Relaxed structures: Cu3SbSe4

In Cu3SbSe4, one Sb atom in 4 was replaced by V or Pd. All runs used one cell of 32 atoms, in which the atoms and the lattice relaxed.

V substituting for Sb in Cu3SbSe4 (I-42m), 1 in 4, relaxed in r2SCAN:
{"group": "I-4m2", "cell": {"a": 7.961, "c": 22.331}, "sites": [["Cu", "4e", 0, 0, 0.247], ["Cu", "4f", 0, 0.5, 0.001], ["Cu", "16j", 0.2454, 0.2471, 0.3771], ["Sb", "2a", 0, 0, 0], ["Sb", "2c", 0, 0.5, 0.25], ["Sb", "2d", 0, 0.5, 0.75], ["Se", "8i", 0, 0.2315, 0.6841], ["Se", "8i", 0, 0.2395, 0.1806], ["Se", "8i", 0, 0.242, 0.4407], ["Se", "8i", 0, 0.2658, 0.9336], ["V", "2b", 0, 0, 0.5]]}

V substituting for Sb in Cu3SbSe4 (I-42m), 1 in 4, relaxed in PBEsol:
{"group": "I-4m2", "cell": {"a": 7.899, "c": 22.15}, "sites": [["Cu", "4e", 0, 0, 0.2467], ["Cu", "4f", 0, 0.5, 0.0013], ["Cu", "16j", 0.2454, 0.247, 0.3771], ["Sb", "2a", 0, 0, 0], ["Sb", "2c", 0, 0.5, 0.25], ["Sb", "2d", 0, 0.5, 0.75], ["Se", "8i", 0, 0.2273, 0.6833], ["Se", "8i", 0, 0.2362, 0.1796], ["Se", "8i", 0, 0.2436, 0.4405], ["Se", "8i", 0, 0.2693, 0.9329], ["V", "2b", 0, 0, 0.5]]}

V substituting for Sb in Cu3SbSe4 (I-42m), 1 in 4, relaxed in HSE06:
{"group": "I-4m2", "cell": {"a": 8.013, "c": 22.396}, "sites": [["Cu", "4e", 0, 0, 0.2479], ["Cu", "4f", 0, 0.5, 0.0007], ["Cu", "16j", 0.2455, 0.2483, 0.3769], ["Sb", "2a", 0, 0, 0], ["Sb", "2c", 0, 0.5, 0.25], ["Sb", "2d", 0, 0.5, 0.75], ["Se", "8i", 0, 0.2366, 0.4415], ["Se", "8i", 0, 0.2404, 0.6849], ["Se", "8i", 0, 0.2456, 0.1825], ["Se", "8i", 0, 0.2582, 0.9348], ["V", "2b", 0, 0, 0.5]]}

Pd substituting for Sb in Cu3SbSe4 (I-42m), 1 in 4, relaxed in r2SCAN:
{"group": "I-4m2", "cell": {"a": 7.958, "c": 22.353}, "sites": [["Cu", "4e", 0, 0, 0.2494], ["Cu", "4f", 0, 0.5, 0.0035], ["Cu", "16j", 0.2424, 0.251, 0.3776], ["Pd", "2b", 0, 0, 0.5], ["Sb", "2a", 0, 0, 0], ["Sb", "2c", 0, 0.5, 0.25], ["Sb", "2d", 0, 0.5, 0.75], ["Se", "8i", 0, 0.2331, 0.6823], ["Se", "8i", 0, 0.2345, 0.1816], ["Se", "8i", 0, 0.2546, 0.4383], ["Se", "8i", 0, 0.2672, 0.9337]]}

Pd substituting for Sb in Cu3SbSe4 (I-42m), 1 in 4, relaxed in PBEsol:
{"group": "I-4m2", "cell": {"a": 7.898, "c": 22.167}, "sites": [["Cu", "4e", 0, 0, 0.2486], ["Cu", "4f", 0, 0.5, 0.004], ["Cu", "16j", 0.2439, 0.25, 0.3775], ["Pd", "2b", 0, 0, 0.5], ["Sb", "2a", 0, 0, 0], ["Sb", "2c", 0, 0.5, 0.25], ["Sb", "2d", 0, 0.5, 0.75], ["Se", "8i", 0, 0.2288, 0.682], ["Se", "8i", 0, 0.2315, 0.1802], ["Se", "8i", 0, 0.2537, 0.438], ["Se", "8i", 0, 0.2722, 0.9333]]}

Pd substituting for Sb in Cu3SbSe4 (I-42m), 1 in 4, relaxed in HSE06:
{"group": "I-4m2", "cell": {"a": 8.01, "c": 22.338}, "sites": [["Cu", "4e", 0, 0, 0.2506], ["Cu", "4f", 0, 0.5, 0.0018], ["Cu", "16j", 0.2396, 0.2524, 0.3776], ["Pd", "2b", 0, 0, 0.5], ["Sb", "2a", 0, 0, 0], ["Sb", "2c", 0, 0.5, 0.25], ["Sb", "2d", 0, 0.5, 0.75], ["Se", "8i", 0, 0.2417, 0.683], ["Se", "8i", 0, 0.2422, 0.1837], ["Se", "8i", 0, 0.2531, 0.4402], ["Se", "8i", 0, 0.2572, 0.9339]]}
